Ti2CB (P-3m1)

This crystal was built from Ti2CN (P-3m1; itself made from TiN by substitution) by replacing N by B.

Method
Our DFT code relaxed the cell in r2SCAN, with our DFT code's soft PAW datasets, plane waves to 500 eV, Gaussian smearing of 0.1 eV. A copy was also relaxed with PBEsol (our DFT code).

Computing times, on virtual CPUs of a shared AMD EPYC server
Method | k-points | One run
r2SCAN (our DFT code) | 12×12×2 | 46 s on 1 CPU
PBEsol (our DFT code) | 12×12×2 | 28 s on 1 CPU
SCAN (VASP) | 12×12×2 | not given
SCAN+rVV10 (VASP) | 12×12×2 | not given
HSE06 (our DFT code) | 11×11×2 | 36 s on 4 CPUs
PBEsol+DMFT (w2dynamics) | 12×12×2 | not given
One run is the wall time to compute the 12-atom cell from scratch, at fixed geometry with those k-points, plus any analysis of its bands, orbitals and charges, which differs between methods. DMFT's k-points and times are for primitive cells, which can have fewer atoms, and one run covers its bands and all the iterations of its loop.

The formation energy's elemental references include diamond-cubic C. The resistivity is only the part that phonons cause in a perfect, ordered crystal, by the Boltzmann equation with harmonic phonons and no thermal expansion. In tests, half of 74 compounds measured 1.1 to 2 times r2SCAN's value, or 1.2 to 2.1 times PBEsol's, in part from their defects. A quarter measured more, carbides often several times as much, and a few about a third less than was computed. The mean over directions is the inverse of the mean conductivity, and is near a polycrystal's value.

Properties
Method | Formation energy (eV/atom) | Volume per atom (Å³) | Resistivity from phonons at 300 K (mean over directions), in μΩ cm | Bulk modulus (GPa)
r2SCAN | −0.720 | 10.83 | 13.7 | n/a
PBEsol | −0.651 | 10.56 | 13.0 | 221

It has no band gap in r2SCAN, and the states at the Fermi level are mainly Ti d. It has none in HSE06 either. Dynamical mean-field theory (PBEsol+DMFT in w2dynamics; U = 4.6 eV and J = 0.57 eV on Ti d) describes the paramagnet at 600 K. Such results depend on U and J. The paramagnet is a Fermi liquid. It has a mass enhancement of 1.1 and no large unscreened d moment.

Stability
At 0 K, r2SCAN finds no imaginary vibration in a supercell of 600 atoms.

Structure
The crystal is trigonal (P-3m1). Its primitive cell in extended XYZ format, in Å:
12
Lattice="3.0996 0 0 -1.5498 2.6844 0 0 0 15.6131" pbc="T T T"
C 0 1.79 2.504
C 0 0 0
C 1.55 0.895 13.109
B 1.55 0.895 5.116
B 0 1.79 10.497
B 0 0 7.807
Ti 0 1.79 6.459
Ti 0 0 3.668
Ti 1.55 0.895 1.222
Ti 0 1.79 14.391
Ti 0 0 11.945
Ti 1.55 0.895 9.154